Orthorhombic Mn2Co3PtNi2 from first principles

Mn2Co3PtNi2 was derived from Fe2Co3PtNi2 (Pmm2; itself made from Ni3Fe by substitution) by replacing Fe by Mn.

Our DFT code relaxed the cell in r2SCAN, with our DFT code's soft PAW datasets, plane waves to 500 eV, Gaussian smearing of 0.1 eV. A copy was also relaxed with the hybrid HSE06 (our DFT code) and PBEsol (our DFT code).

Computing times, on virtual CPUs of a shared AMD EPYC server
Method | k-points | One run
r2SCAN (our DFT code) | 10×7×7 | 3.7 min on 1 CPU
PBEsol (our DFT code) | 10×7×7 | 2.8 min on 1 CPU
OFR2 (VASP) | 10×7×7 | not given
r2SCAN+rVV10 (our DFT code) | 10×7×7 | 95 s on 2 CPUs
HSE06 (our DFT code) | 8×6×6 | 2.8 min on 12 CPUs
PBEsol+DMFT (w2dynamics) | 10×6×6 | not given
One run is the wall time to compute the 8-atom cell from scratch, at fixed geometry with those k-points, plus any analysis of its bands, orbitals and charges, which differs between methods. DMFT's k-points and times are for primitive cells, which can have fewer atoms, and one run covers its bands and all the iterations of its loop.

r2SCAN tends to overstate a metal's moments. The formation energy's elemental references include antiferromagnetic fcc Mn. HSE06 tends to make a metal's bands too wide and its moments too large, so a GGA is often nearer to measurement. Bulk Mn2Co3PtNi2 was computed with parallel spins. At its relaxed geometry under PBEsol, the lower of two antiparallel starts ends about 35 meV per magnetic atom higher, and no other order was tried. That test may not hold for r2SCAN, which finds much larger moments.

The crystal is orthorhombic (Pmm2). Its primitive cell in extended XYZ format, in Å:
8
Lattice="3.451 0 0 0 5.2898 0 0 0 5.3246" pbc="T T T"
Mn 0 0 5.294
Mn 0 2.645 2.697
Co 1.725 4.014 1.377
Co 0 0 2.659
Co 1.725 1.276 1.377
Ni 1.725 4.014 3.948
Ni 1.725 1.275 3.948
Pt 0 2.645 0.001

At 0 K, PBEsol finds no imaginary vibration at the zone centre.

Formation energy (eV/atom): r2SCAN gives −0.166, HSE06 gives −0.340, PBEsol gives −0.031
Spin moment per atom (μB): r2SCAN gives 1.83, HSE06 gives 2.07, PBEsol gives 0.87
Volume per atom (Å³): r2SCAN gives 12.15, HSE06 gives 13.25, PBEsol gives 11.11
Bulk modulus (GPa): r2SCAN gives 184, PBEsol gives 237

It has no band gap in r2SCAN, and the states at the Fermi level are mainly Co d and Ni d. It has none in HSE06 either. The hybrid HSE12s in our DFT code has no result, as it relaxes the crystal to another structure. Dynamical mean-field theory (PBEsol+DMFT in w2dynamics; U = 7.3 eV and J = 0.88 eV on Co d; U = 6 eV and J = 0.76 eV on Mn d; U = 8.5 eV and J = 0.93 eV on Ni d) describes the paramagnet at 600 K. Such results depend on U and J. The paramagnet is a metal whose carriers scatter off the localised d electrons of Mn, so no mass enhancement is given. It has unscreened d moments of up to 3.5 μB.